Relaxed structures: V8Mo

Films of V8Mo were cut with (100) or (101) faces. Each has the bulk's composition, and bare surfaces. Indices refer to the conventional cell of the ordered crystal (I4/mmm). On the cubic axes of the simpler crystal in which V and Mo aren't told apart, (100) is of the type {100} and (101) is of the type {310}. The in-plane lattice was held at the bulk's, and all atoms relaxed.

The (100) surface of V8Mo (I4/mmm), 13.4 Å film, relaxed in r2SCAN:
27
Lattice="9.0095 0 0 0 2.9926 0 0 0 24.9475" pbc="T T F"
V 0 0 6.642
V 2.909 0 6.645
V 6.1 0 6.645
Mo 4.505 1.496 7.935
V 1.481 1.496 7.96
V 7.528 1.496 7.96
V 0 0 9.422
V 3.002 0 9.468
V 6.008 0 9.468
V 1.513 1.496 10.977
V 4.505 1.496 11.014
V 7.496 1.496 10.977
Mo 0 0 12.474
V 3.045 0 12.474
V 5.965 0 12.474
V 4.505 1.496 13.934
V 1.513 1.496 13.97
V 7.496 1.496 13.97
V 0 0 15.525
V 3.002 0 15.479
V 6.008 0 15.479
V 1.481 1.496 16.988
Mo 4.505 1.496 17.013
V 7.528 1.496 16.988
V 0 0 18.306
V 2.909 0 18.303
V 6.1 0 18.303

The (100) surface of V8Mo (I4/mmm), 13.4 Å film, relaxed in PBEsol:
27
Lattice="8.9373 0 0 0 2.9714 0 0 0 24.9475" pbc="T T F"
V 0 0 6.676
V 2.873 0 6.679
V 6.064 0 6.679
V 1.467 1.486 8
Mo 4.469 1.486 7.969
V 7.47 1.486 8
V 0 0 9.452
V 2.978 0 9.491
V 5.96 0 9.491
V 1.504 1.486 10.989
V 4.469 1.486 11.025
V 7.433 1.486 10.989
Mo 0 0 12.474
V 3.016 0 12.474
V 5.921 0 12.474
V 4.469 1.486 13.922
V 1.504 1.486 13.958
V 7.433 1.486 13.958
V 0 0 15.496
V 2.978 0 15.457
V 5.96 0 15.457
V 1.467 1.486 16.947
V 7.47 1.486 16.947
Mo 4.469 1.486 16.979
V 0 0 18.272
V 2.873 0 18.269
V 6.064 0 18.269
